Relaxed structures: Mg2ZnO3

Films of Mg2ZnO3 were cut with (001) or (010) faces. Each has the bulk's composition, and bare surfaces. Indices refer to the conventional cell of the ordered crystal (Immm). On the cubic axes of the simpler crystal in which Mg and Zn aren't told apart, (001) is of the type {110} and (010) is of the type {100}. The in-plane lattice was held at the bulk's, and all atoms relaxed.

The (010) surface of Mg2ZnO3 (Immm), 8.6 Å film, relaxed in PBE:
24
Lattice="9.0755 0 0 0 3.0306 0 0 0 19.4141" pbc="T T F"
O 0 0 6.453
O 3.012 0 6.49
O 6.064 0 6.49
Mg 1.514 1.515 6.546
Zn 4.538 1.515 6.503
Mg 7.561 1.515 6.546
Zn 0 0 8.602
Mg 3.05 0 8.647
Mg 6.025 0 8.647
O 1.562 1.515 8.635
O 7.513 1.515 8.635
O 4.538 1.515 8.669
O 0 0 10.745
O 2.976 0 10.779
O 6.1 0 10.779
Mg 1.488 1.515 10.767
Zn 4.538 1.515 10.812
Mg 7.588 1.515 10.767
Zn 0 0 12.911
Mg 3.024 0 12.868
Mg 6.052 0 12.868
O 1.526 1.515 12.924
O 7.549 1.515 12.924
O 4.538 1.515 12.961
